Relaxed structures: Au2Ag3In2

In Au2Ag3In2, one Ag atom in 12 (next to 5 Ag, 4 Au and 3 In) was replaced by Cu or Pd. All runs used one cell of 28 atoms, in which the atoms and the lattice relaxed.

Au2Ag3In2 (C2/m), relaxed in r2SCAN:
{"group": "C2/m", "cell": {"a": 9.695, "b": 3.948, "c": 6.937, "beta": 97.27}, "sites": [["Ag", "2a", 0, 0, 0], ["Ag", "4i", 0.2088, 0.5, 0.1287], ["Au", "4i", 0.0851, 0.5, 0.7145], ["In", "4i", 0.1326, 0, 0.4051]]}

Au2Ag3In2 (C2/m), relaxed in PBEsol:
{"group": "C2/m", "cell": {"a": 9.619, "b": 4.043, "c": 6.579, "beta": 96.74}, "sites": [["Ag", "2a", 0, 0, 0], ["Ag", "4i", 0.2121, 0.5, 0.1337], ["Au", "4i", 0.0792, 0.5, 0.7156], ["In", "4i", 0.1365, 0, 0.4107]]}

Cu substituting for Ag (next to 5 Ag, 4 Au and 3 In) in Au2Ag3In2 (C2/m), 1 in 12, relaxed in r2SCAN:
28
Lattice="-0.8094 3.8612 6.9586 -0.8094 -3.8612 6.9586 9.7227 0 -0.0429" pbc="T T T"
Ag 6.609 0 0.792
Au 3.797 0 1.919
In 0.993 0 2.737
In 7.992 0 4.117
In 3.097 -1.816 4.193
In 3.097 1.816 4.193
Au 5.226 0 4.918
Au 0.327 -1.888 4.972
Au 0.327 1.888 4.972
Ag 6.989 -1.974 6.047
Cu 1.982 0 6.005
Ag 6.989 1.974 6.047
Ag 3.97 -1.704 6.945
Ag 8.895 0 6.919
Ag 3.97 1.704 6.945
Ag 1.157 -1.853 7.783
Ag 1.157 1.853 7.783
Ag 6.065 0 7.855
Au 7.837 -1.991 8.904
Au 7.837 1.991 8.904
Au 2.917 0 9.098
In 5.005 -1.927 9.735
In 5.005 1.927 9.735
In 0.131 0 9.792
In 7.167 0 11.066
Au 4.26 0 11.903
Ag 1.408 0 13.03
Ag -1.561 0 13.891

Cu substituting for Ag (next to 5 Ag, 4 Au and 3 In) in Au2Ag3In2 (C2/m), 1 in 12, relaxed in PBEsol:
28
Lattice="-0.8193 3.8669 6.7787 -0.8193 -3.8669 6.7787 9.6469 0 -0.0645" pbc="T T T"
Ag 6.657 0 0.817
Au 3.788 0 1.857
In 0.968 0 2.675
In 3.04 -1.828 4.048
In 7.883 0 3.964
In 3.04 1.828 4.048
Au 5.104 0 4.814
Au 0.286 -1.855 4.851
Au 0.286 1.855 4.851
Ag 6.907 -1.965 5.842
Ag 6.907 1.965 5.842
Cu 2.02 0 5.925
Ag 3.954 -1.822 6.749
Ag 8.813 0 6.725
Ag 3.954 1.822 6.749
Ag 1.123 -1.885 7.605
Ag 5.967 0 7.634
Ag 1.123 1.885 7.605
Au 7.785 -1.959 8.644
Au 7.785 1.959 8.644
Au 2.918 0 8.747
In 4.946 -1.919 9.497
In 4.946 1.919 9.497
In 0.145 0 9.559
In 7.087 0 10.746
Au 4.165 0 11.596
Ag 1.298 0 12.634
Ag -1.603 0 13.52

Pd substituting for Ag (next to 5 Ag, 4 Au and 3 In) in Au2Ag3In2 (C2/m), 1 in 12, relaxed in r2SCAN:
28
Lattice="-0.7719 4.07 6.564 -0.7719 -4.07 6.564 9.7486 0 0.0227" pbc="T T T"
Ag 0.017 0 0.059
Ag 6.798 0 0.913
Au 3.876 0 1.869
In 1.051 0 2.741
In 3.093 -2.025 3.904
In 7.959 0 3.883
In 3.093 2.025 3.904
Au 0.194 -2.054 4.7
Au 5.142 0 4.697
Au 0.194 2.054 4.7
Pd 2.141 0 5.469
Ag 7.022 -2.049 5.736
Ag 7.022 2.049 5.736
Ag 4.088 -1.982 6.58
Ag -0.748 0 6.554
Ag 4.088 1.982 6.58
Ag 1.211 -1.992 7.399
Ag 1.211 1.992 7.399
Ag 6.087 0 7.464
Au 3.057 0 8.416
Au 7.98 -2.036 8.478
Au 7.98 2.036 8.478
In 5.098 -2.003 9.281
In 0.241 0 9.264
In 5.098 2.003 9.281
In 7.202 0 10.48
Au 4.313 0 11.293
Ag 1.378 0 12.264

Pd substituting for Ag (next to 5 Ag, 4 Au and 3 In) in Au2Ag3In2 (C2/m), 1 in 12, relaxed in PBEsol:
28
Lattice="-0.758 4.0658 6.4362 -0.758 -4.0658 6.4362 9.6383 0 0.03" pbc="T T T"
Ag 0.014 0 0.049
Ag 6.743 0 0.903
Au 3.855 0 1.837
In 1.043 0 2.694
In 3.045 -2.022 3.821
In 7.864 0 3.809
In 3.045 2.022 3.821
Au 0.182 -2.045 4.618
Au 5.052 0 4.621
Au 0.182 2.045 4.618
Pd 2.119 0 5.404
Ag 6.934 -2.043 5.609
Ag 6.934 2.043 5.609
Ag -0.73 0 6.43
Ag 4.054 -2 6.454
Ag 4.054 2 6.454
Ag 1.21 -1.999 7.281
Ag 6.029 0 7.33
Ag 1.21 1.999 7.281
Au 3.059 0 8.239
Au 7.914 -2.032 8.308
Au 7.914 2.032 8.308
In 5.059 -2.008 9.112
In 0.258 0 9.094
In 5.059 2.008 9.112
In 7.122 0 10.27
Au 4.252 0 11.065
Ag 1.357 0 12.02
